Relaxed structures: Sc2S

A uniaxial stress strained Sc2S along [1-100]. Positive strain is tensile. The atoms and the rest of the lattice relaxed, so that the only stress is the imposed one.

Sc2S (P-3m1), relaxed in TM (VASP):
{"group": "P-3m1", "cell": {"a": 3.505, "c": 5.771}, "sites": [["S", "1a", 0, 0, 0], ["Sc", "2d", "1/3", "2/3", 0.2729]]}

Sc2S (P-3m1), relaxed in WC (SIESTA):
{"group": "P-3m1", "cell": {"a": 3.499, "c": 5.688}, "sites": [["S", "1a", 0, 0, 0], ["Sc", "2d", "1/3", "2/3", 0.2683]]}

Sc2S (P-3m1), +1.2% uniaxial strain along [1-100], relaxed in r2SCAN (our DFT code):
{"group": "C2/m", "cell": {"a": 6.207, "b": 3.53, "c": 5.729, "beta": 90.63}, "sites": [["S", "2a", 0, 0, 0], ["Sc", "4i", 0.1658, 0.5, 0.7315]]}

Sc2S (P-3m1), +1.2% uniaxial strain along [1-100], relaxed in PBEsol (our DFT code):
{"group": "C2/m", "cell": {"a": 6.129, "b": 3.486, "c": 5.656, "beta": 90.6}, "sites": [["S", "2a", 0, 0, 0], ["Sc", "4i", 0.166, 0.5, 0.7337]]}

Sc2S (P-3m1), +1.2% uniaxial strain along [1-100], relaxed in TM (VASP):
{"group": "C2/m", "cell": {"a": 6.152, "b": 3.495, "c": 5.746, "beta": 90.87}, "sites": [["S", "2a", 0, 0, 0], ["Sc", "4i", 0.1645, 0.5, 0.7285]]}

Sc2S (P-3m1), +1.2% uniaxial strain along [1-100], relaxed in HSE06 (our DFT code):
{"group": "C2/m", "cell": {"a": 6.188, "b": 3.509, "c": 5.73, "beta": 90.93}, "sites": [["S", "2a", 0, 0, 0], ["Sc", "4i", 0.1655, 0.5, 0.7309]]}

Sc2S (P-3m1), +1.2% uniaxial strain along [1-100], relaxed in WC (SIESTA):
{"group": "C2/m", "cell": {"a": 6.134, "b": 3.487, "c": 5.673, "beta": 90.61}, "sites": [["S", "2a", 0, 0, 0], ["Sc", "4i", 0.166, 0.5, 0.7323]]}

Sc2S (P-3m1), +2.4% uniaxial strain along [1-100], relaxed in r2SCAN (our DFT code):
{"group": "C2/m", "cell": {"a": 6.281, "b": 3.521, "c": 5.711, "beta": 91.11}, "sites": [["S", "2a", 0, 0, 0], ["Sc", "4i", 0.1653, 0.5, 0.7322]]}

Sc2S (P-3m1), +2.4% uniaxial strain along [1-100], relaxed in PBEsol (our DFT code):
{"group": "C2/m", "cell": {"a": 6.202, "b": 3.476, "c": 5.639, "beta": 91.19}, "sites": [["S", "2a", 0, 0, 0], ["Sc", "4i", 0.1653, 0.5, 0.7344]]}

Sc2S (P-3m1), +2.4% uniaxial strain along [1-100], relaxed in TM (VASP):
{"group": "C2/m", "cell": {"a": 6.225, "b": 3.486, "c": 5.727, "beta": 91.25}, "sites": [["S", "2a", 0, 0, 0], ["Sc", "4i", 0.1649, 0.5, 0.7291]]}

Sc2S (P-3m1), +2.4% uniaxial strain along [1-100], relaxed in HSE06 (our DFT code):
{"group": "C2/m", "cell": {"a": 6.261, "b": 3.499, "c": 5.714, "beta": 91.37}, "sites": [["S", "2a", 0, 0, 0], ["Sc", "4i", 0.1654, 0.5, 0.7315]]}

Sc2S (P-3m1), +2.4% uniaxial strain along [1-100], relaxed in WC (SIESTA):
{"group": "C2/m", "cell": {"a": 6.207, "b": 3.476, "c": 5.657, "beta": 91.18}, "sites": [["S", "2a", 0, 0, 0], ["Sc", "4i", 0.1653, 0.5, 0.7329]]}

Sc2S (P-3m1), +3.6% uniaxial strain along [1-100], relaxed in r2SCAN (our DFT code):
{"group": "C2/m", "cell": {"a": 6.354, "b": 3.514, "c": 5.693, "beta": 91.49}, "sites": [["S", "2a", 0, 0, 0], ["Sc", "4i", 0.165, 0.5, 0.7329]]}

Sc2S (P-3m1), +3.6% uniaxial strain along [1-100], relaxed in PBEsol (our DFT code):
{"group": "C2/m", "cell": {"a": 6.275, "b": 3.467, "c": 5.621, "beta": 91.75}, "sites": [["S", "2a", 0, 0, 0], ["Sc", "4i", 0.1647, 0.5, 0.7352]]}

Sc2S (P-3m1), +3.6% uniaxial strain along [1-100], relaxed in TM (VASP):
{"group": "C2/m", "cell": {"a": 6.298, "b": 3.481, "c": 5.707, "beta": 91.76}, "sites": [["S", "2a", 0, 0, 0], ["Sc", "4i", 0.1642, 0.5, 0.7302]]}

Sc2S (P-3m1), +3.6% uniaxial strain along [1-100], relaxed in HSE06 (our DFT code):
{"group": "C2/m", "cell": {"a": 6.335, "b": 3.491, "c": 5.696, "beta": 91.71}, "sites": [["S", "2a", 0, 0, 0], ["Sc", "4i", 0.1654, 0.5, 0.7322]]}

Sc2S (P-3m1), +3.6% uniaxial strain along [1-100], relaxed in WC (SIESTA):
{"group": "C2/m", "cell": {"a": 6.28, "b": 3.466, "c": 5.641, "beta": 91.66}, "sites": [["S", "2a", 0, 0, 0], ["Sc", "4i", 0.165, 0.5, 0.7336]]}

Sc2S (P-3m1), +3.6% uniaxial strain along [1-100], other dimensions held, relaxed in r2SCAN (our DFT code):
{"group": "C2/m", "cell": {"a": 6.354, "b": 3.541, "c": 5.746, "beta": 90.0}, "sites": [["S", "2a", 0, 0, 0], ["Sc", "4i", 0.1675, 0.5, 0.7336]]}

Sc2S (P-3m1), +3.6% uniaxial strain along [1-100], other dimensions held, relaxed in PBEsol (our DFT code):
{"group": "C2/m", "cell": {"a": 6.275, "b": 3.497, "c": 5.673, "beta": 90.0}, "sites": [["S", "2a", 0, 0, 0], ["Sc", "4i", 0.1683, 0.5, 0.7364]]}

Sc2S (P-3m1), +3.6% uniaxial strain along [1-100], other dimensions held, relaxed in TM (VASP):
{"group": "C2/m", "cell": {"a": 6.297, "b": 3.51, "c": 5.763, "beta": 90.0}, "sites": [["S", "2a", 0, 0, 0], ["Sc", "4i", 0.1672, 0.5, 0.7304]]}

Sc2S (P-3m1), +3.6% uniaxial strain along [1-100], other dimensions held, relaxed in HSE06 (our DFT code):
{"group": "C2/m", "cell": {"a": 6.334, "b": 3.53, "c": 5.742, "beta": 90.0}, "sites": [["S", "2a", 0, 0, 0], ["Sc", "4i", 0.1675, 0.5, 0.733]]}

Sc2S (P-3m1), +3.6% uniaxial strain along [1-100], other dimensions held, relaxed in WC (SIESTA):
{"group": "C2/m", "cell": {"a": 6.279, "b": 3.499, "c": 5.688, "beta": 90.0}, "sites": [["S", "2a", 0, 0, 0], ["Sc", "4i", 0.1682, 0.5, 0.735]]}
